Relaxed structures: SnGe2SiO8

One point defect at a time was put into SnGe2SiO8: Si-on-Ge antisite; O interstitial. The perfect cell has 36 atoms. Its lattice was held, and the atoms relaxed.

SnGe2SiO8 (C2/m), relaxed in PBEsol (VASP):
{"group": "C2/m", "cell": {"a": 8.794, "b": 5.87, "c": 4.483, "beta": 90.98}, "sites": [["Ge", "4e", 0.25, 0.25, 0], ["O", "4i", 0.1473, 0.5, 0.1556], ["O", "4i", 0.1556, 0, 0.2153], ["O", "8j", 0.0983, 0.2211, 0.693], ["Si", "2c", 0, 0, 0.5], ["Sn", "2d", 0, 0.5, 0.5]]}

A neutral Si-on-Ge antisite in SnGe2SiO8 (C2/m), 36-atom cell, relaxed in PBEsol (VASP):
36
Lattice="-4.3589 2.9349 -4.4453 4.4346 2.9349 -4.5212 0.0379 -5.8698 -4.4832" pbc="T T T"
Si 0.101 -0.009 -11.21
O 0.974 1.292 -10.352
O 0.937 -1.303 -10.33
O -1.288 -0.011 -9.927
Ge -2.132 -1.5 -8.959
Ge 2.281 -1.456 -8.973
O 1.369 -2.93 -8.275
O 1.4 3.018 -8.288
O -3.03 -0.014 -8.247
O -2.941 -3.01 -8.003
O 1.44 0.011 -8.006
O 3.624 -1.635 -7.62
O -0.822 -1.292 -7.581
O -0.786 1.303 -7.602
O -0.814 4.565 -7.573
Sn 0.023 -2.942 -6.749
Sn -4.306 0.007 -6.663
Si 0.051 0.009 -6.722
Sn 0.057 2.935 -6.725
O 0.901 -4.569 -5.883
O 0.887 -1.3 -5.867
O 0.927 1.305 -5.877
O -3.443 1.638 -5.783
O 3.081 2.94 -5.472
O -1.342 0.075 -5.409
O -1.253 -2.921 -5.165
O 3.141 -0.005 -5.212
O -1.286 2.852 -5.161
Ge 2.23 -1.479 -4.515
Ge -2.151 -1.435 -4.453
Si -2.161 1.467 -4.464
Ge 2.236 1.467 -4.502
O 1.391 -0.006 -3.532
O -0.826 -1.301 -3.084
O -0.878 1.297 -3.145
Si 0.019 0 -2.242

A neutral O interstitial in SnGe2SiO8 (C2/m), 36-atom cell, relaxed in PBEsol (VASP):
37
Lattice="-4.3589 2.9349 -4.4453 4.4346 2.9349 -4.5212 0.0379 -5.8698 -4.4832" pbc="T T T"
Si -0.009 0.024 -11.128
O 0.9 -1.278 -10.293
O 0.665 1.202 -10.117
O -1.435 0.016 -9.958
Ge 2.316 -1.491 -8.992
Ge -2.144 -1.386 -8.914
Ge 2.168 1.395 -8.835
O 1.369 -2.911 -8.246
O -3.051 0.068 -8.207
O 1.41 3.017 -8.194
O -2.956 -2.821 -7.861
O 1.494 -0.026 -7.926
O -0.689 -1.213 -7.656
O -0.718 1.358 -7.677
O 3.598 -1.592 -7.598
O -0.798 4.613 -7.582
Si 0.176 0.082 -6.789
Sn 0.041 -2.862 -6.676
Sn 0.013 2.983 -6.686
Sn -4.252 0.005 -6.581
O 1.018 1.393 -5.931
O 0.873 -4.526 -5.822
O 0.871 -1.224 -5.811
O -2.035 -0.515 -5.798
O -3.49 1.71 -5.758
O 3.082 2.958 -5.458
O -1.028 0.434 -5.434
O -1.305 -2.934 -5.152
O 3.119 0.059 -5.205
O -1.289 3.021 -5.124
Ge 2.222 -1.408 -4.49
Ge 2.228 1.506 -4.483
Ge -2.221 1.626 -4.324
O 1.398 0.051 -3.496
O -0.813 -1.277 -3.094
O -0.848 1.37 -3.051
Si 0.003 0.044 -2.213
